Computed properties of SrSc2TiO6 (R32)

This crystal was built from SrSc2HfO6 (R32; itself made from LaAlO3 by substitution) by replacing Hf by Ti.

PBEsol: plane-wave DFT, gave the structure
HSE06: hybrid DFT, at the PBEsol geometry
MACE-MPA-0: machine-learned potential, relaxed for itself

Computing times, on virtual CPUs of a shared Intel Xeon (Granite Rapids) server
Method | k-points | One run
PBEsol | 7×7×7 | 23 s on 1 CPU
r2SCAN | 7×7×7 | 63 s on 1 CPU
HSE06 | 4×4×4 | 3.5 min on 1 CPU
MACE-MPA-0 | n/a | under 1 s on 1 CPU
One run is the wall time to compute the 10-atom cell from scratch, at fixed geometry with those k-points, plus any analysis of its bands, orbitals and charges, which differs between methods.

A machine-learned potential finds that this structure, once disturbed, distorts and gains at least 130 meV per atom.

The crystal is trigonal (R32). Its primitive cell in POSCAR format:
SrSc2TiO6
1.0
2.7647 1.5962 4.6813
-2.7647 1.5962 4.6813
0 -3.1924 4.6813
O Sc Sr Ti
6 2 1 1
Direct
0.6695 0 0.3305
0 0.3305 0.6695
0.3305 0.6695 0
0.9234 0.5 0.0766
0.0766 0.9234 0.5
0.5 0.0766 0.9234
0.7552 0.7552 0.7552
0.2448 0.2448 0.2448
0.5 0.5 0.5
0 0 0

Sr has 3 O at 2.34 Å; Sc has 6 O at 1.98 to 2.23 Å; Ti has 3 O at 1.83 Å.

Property | PBEsol | HSE06 | MACE-MPA-0
Band gap (eV) | 2.30 | 3.60 | n/a
Formation energy (eV/atom) | −3.163 | n/a | −3.220
Volume per atom (Å³) | 12.40 | n/a | 12.96
Harmonic-mean electron mass (m_e) | 1.065 | n/a | n/a
Highest TO phonon at Γ (cm⁻¹) | 747 | n/a | 729

In PBEsol the gap is indirect; the valence edge is mainly O p; the conduction edge is mainly Ti d.

At 0 K, PBEsol finds it unstable, with imaginary vibration at the zone centre (down to 292i cm⁻¹).